Relaxed structures: InScO3

In InScO3, every O atom was replaced by S or Se. Each began in the structure of InScO3, and the atoms and the lattice relaxed within its symmetry.

InScS3 (P63/mmc), relaxed in PBE (GPAW):
{"group": "P6_3/mmc", "cell": {"a": 4.158, "c": 15.725}, "sites": [["In", "2a", 0, 0, 0], ["S", "2b", 0, 0, 0.25], ["S", "4f", "1/3", "2/3", 0.0834], ["Sc", "2c", "1/3", "2/3", 0.25]]}
